Relaxed structures: Ni

In pure Ni, one Ni atom in 27 was replaced by Fe, Co or Cu. All runs used one cell of 27 atoms, in which the atoms and the lattice relaxed.

Cu substituting for Ni in Ni (Fm-3m), 1 in 27, spin-polarized, relaxed in PBEsol (VASP):
{"group": "Fm-3m", "cell": {"a": 10.401}, "sites": [["Cu", "4a", 0, 0, 0], ["Ni", "24e", 0, 0, 0.3331], ["Ni", "32f", 0.1668, 0.1668, 0.3332], ["Ni", "48h", 0, 0.1673, 0.1673]]}
